Relaxed structures: La2CuO4

Biaxial strain was applied to La2CuO4 in the (001) plane. Positive strain is tensile. The atoms and the rest of the lattice relaxed, so that the only stress is the imposed one.

La2CuO4 (I4/mmm), unstable to distortion according to a learned potential, relaxed in TPSS (VASP):
{"group": "I4/mmm", "cell": {"a": 3.799, "c": 13.108}, "sites": [["Cu", "2a", 0, 0, 0], ["La", "4e", 0, 0, 0.3619], ["O", "4c", 0, 0.5, 0], ["O", "4e", 0, 0, 0.184]]}

La2CuO4 (I4/mmm), +1% biaxial strain in the (001) plane, relaxed in PBE (VASP):
{"group": "I4/mmm", "cell": {"a": 3.858, "c": 13.061}, "sites": [["Cu", "2a", 0, 0, 0], ["La", "4e", 0, 0, 0.3615], ["O", "4c", 0, 0.5, 0], ["O", "4e", 0, 0, 0.1858]]}

La2CuO4 (I4/mmm), +2% biaxial strain in the (001) plane, relaxed in PBE (VASP):
{"group": "I4/mmm", "cell": {"a": 3.896, "c": 12.954}, "sites": [["Cu", "2a", 0, 0, 0], ["La", "4e", 0, 0, 0.3617], ["O", "4c", 0, 0.5, 0], ["O", "4e", 0, 0, 0.1858]]}

La2CuO4 (I4/mmm), +3% biaxial strain in the (001) plane, relaxed in PBE (VASP):
{"group": "I4/mmm", "cell": {"a": 3.934, "c": 12.847}, "sites": [["Cu", "2a", 0, 0, 0], ["La", "4e", 0, 0, 0.362], ["O", "4c", 0, 0.5, 0], ["O", "4e", 0, 0, 0.1858]]}

La2CuO4 (I4/mmm), +3% biaxial strain in the (001) plane, relaxed in TPSS (VASP):
{"group": "I4/mmm", "cell": {"a": 3.913, "c": 12.784}, "sites": [["Cu", "2a", 0, 0, 0], ["La", "4e", 0, 0, 0.3626], ["O", "4c", 0, 0.5, 0], ["O", "4e", 0, 0, 0.1838]]}

La2CuO4 (I4/mmm), +3% biaxial strain in the (001) plane, other dimensions held, relaxed in PBE (VASP):
{"group": "I4/mmm", "cell": {"a": 3.934, "c": 13.169}, "sites": [["Cu", "2a", 0, 0, 0], ["La", "4e", 0, 0, 0.3613], ["O", "4c", 0, 0.5, 0], ["O", "4e", 0, 0, 0.1874]]}
